Relaxed structures: TiVSi4

Hydrostatic pressure was applied to TiVSi4. The atoms and the lattice relaxed at each pressure.

TiVSi4 (F222), at 1.5 GPa, relaxed in PBE (VASP):
{"group": "F222", "cell": {"a": 4.677, "b": 8.094, "c": 8.441}, "sites": [["Si", "8f", 0, 0.161, 0], ["Si", "8i", 0.25, 0.0873, 0.25], ["Ti", "4b", 0, 0, 0.5], ["V", "4d", 0.25, 0.25, 0.75]]}

TiVSi4 (F222), at 3 GPa, relaxed in PBE (VASP):
{"group": "F222", "cell": {"a": 4.663, "b": 8.063, "c": 8.421}, "sites": [["Si", "8f", 0, 0.1611, 0], ["Si", "8i", 0.25, 0.0872, 0.25], ["Ti", "4b", 0, 0, 0.5], ["V", "4d", 0.25, 0.25, 0.75]]}

TiVSi4 (F222), at 6 GPa, relaxed in PBE (VASP):
{"group": "F222", "cell": {"a": 4.636, "b": 8.007, "c": 8.383}, "sites": [["Si", "8f", 0, 0.1614, 0], ["Si", "8i", 0.25, 0.087, 0.25], ["Ti", "4b", 0, 0, 0.5], ["V", "4d", 0.25, 0.25, 0.75]]}
